Computed properties of ScTaAl4 (F-43m)

The starting structure is a calculated one from the Alexandria database (agm003199281).

The geometry is from r2SCAN (our DFT code, 500 eV cutoff) under symmetry constraints. Single-point runs followed with the hybrid HSE06 (our DFT code). Values from PBEsol (our DFT code) and the machine-learned potential PET-MAD-S 1.6 follow a separate relaxation.

Computing times, on virtual CPUs of a shared AMD EPYC server
Method | k-points | One run
r2SCAN (our DFT code) | 9×9×9 | 21 s on 1 CPU
r2SCAN (VASP) | 9×9×9 | not given
PBEsol (our DFT code) | 9×9×9 | 13 s on 1 CPU
SCAN (VASP) | 9×9×9 | not given
HSE06 (our DFT code) | 7×7×7 | 45 s on 2 CPUs
HISS (our DFT code) | 7×7×7 | 55 s on 2 CPUs
PET-MAD-S 1.6 | n/a | under 1 s on 1 CPU
One run is the wall time to compute the 6-atom cell from scratch, at fixed geometry with those k-points, plus any analysis of its bands, orbitals and charges, which differs between methods.

HSE06 tends to make a metal's bands too wide and its moments too large, so a GGA is often nearer to measurement. The density of states is a broadened average over interpolated bands, and can be 20% or more from the value at the Fermi level itself.

data_ScTaAl4
_symmetry_space_group_name_H-M 'F-43m'
_symmetry_Int_Tables_number 216
_cell_length_a 7.35
_cell_length_b 7.35
_cell_length_c 7.35
_cell_angle_alpha 90
_cell_angle_beta 90
_cell_angle_gamma 90
loop_
_atom_site_label
_atom_site_fract_x
_atom_site_fract_y
_atom_site_fract_z
Al1 0.1246 0.1246 0.6246
Sc1 0 0 0
Ta1 0.25 0.25 0.25

At 0 K, PBEsol finds no imaginary vibration in a supercell of 48 atoms.

Property | Method and value
Formation energy (eV/atom) | r2SCAN gives −0.408, PBEsol gives −0.344, PET-MAD-S 1.6 gives −0.390
Volume per atom (Å³) | r2SCAN gives 16.55, PBEsol gives 16.39, PET-MAD-S 1.6 gives 16.41
Bulk modulus (GPa) | PBEsol gives 124, PET-MAD-S 1.6 gives 129
Density of states at E_F (states/eV per atom) | r2SCAN gives 0.24, HSE06 gives 0.16, PBEsol gives 0.28
Shear modulus (GPa) | PBEsol gives 98, PET-MAD-S 1.6 gives 98
Debye temperature from elasticity (K) | PBEsol gives 539, PET-MAD-S 1.6 gives 539

It has no band gap in r2SCAN, and the states at the Fermi level are mainly Ta d and Sc d. It has none in HSE06 or HISS either.